Relaxed structures: Cd4SSe3

In Cd4SSe3, a fraction x of the Se atoms was replaced by Te. Every composition used one cell of 8 atoms with 3 of these sites, and the atoms and the lattice relaxed.

Cd4SSe3 (Pmm2), relaxed in LDA (VASP):
{"group": "Pmm2", "cell": {"a": 4.216, "b": 8.438, "c": 5.952}, "sites": [["Cd", "1c", 0.5, 0, 0.4942], ["Cd", "1d", 0.5, 0.5, 0.5176], ["Cd", "2g", 0, 0.2579, 0.9938], ["S", "1b", 0, 0.5, 0.749], ["Se", "1a", 0, 0, 0.7512], ["Se", "2h", 0.5, 0.2553, 0.2502]]}

Cd4STeSe2 (Pm), relaxed in LDA (VASP):
{"group": "Pm", "cell": {"a": 6.037, "b": 4.29, "c": 8.586, "beta": 90.04}, "sites": [["Cd", "1a", 0.0028, 0, 0.7428], ["Cd", "1a", 0.9666, 0, 0.2586], ["Cd", "1b", 0.5034, 0.5, 0.9881], ["Cd", "1b", 0.5262, 0.5, 0.5107], ["S", "1a", 0.7492, 0, 0.5087], ["Se", "1a", 0.7515, 0, 0.9927], ["Se", "1b", 0.2495, 0.5, 0.744], ["Te", "1b", 0.2508, 0.5, 0.2544]]}

Cd4STe2Se (Pmm2), relaxed in LDA (VASP):
{"group": "Pmm2", "cell": {"a": 4.365, "b": 8.738, "c": 6.129}, "sites": [["Cd", "1c", 0.5, 0, 0.5133], ["Cd", "1d", 0.5, 0.5, 0.5336], ["Cd", "2g", 0, 0.2582, 0.9762], ["S", "1b", 0, 0.5, 0.7485], ["Se", "1a", 0, 0, 0.7519], ["Te", "2h", 0.5, 0.2547, 0.2501]]}

Cd4STe3 (Pmm2), relaxed in LDA (VASP):
{"group": "Pmm2", "cell": {"a": 4.431, "b": 8.886, "c": 6.218}, "sites": [["Cd", "1c", 0.5, 0, 0.4863], ["Cd", "1d", 0.5, 0.5, 0.5409], ["Cd", "2g", 0, 0.2694, 0.985], ["S", "1b", 0, 0.5, 0.7481], ["Te", "1a", 0, 0, 0.7529], ["Te", "2h", 0.5, 0.2624, 0.2509]]}
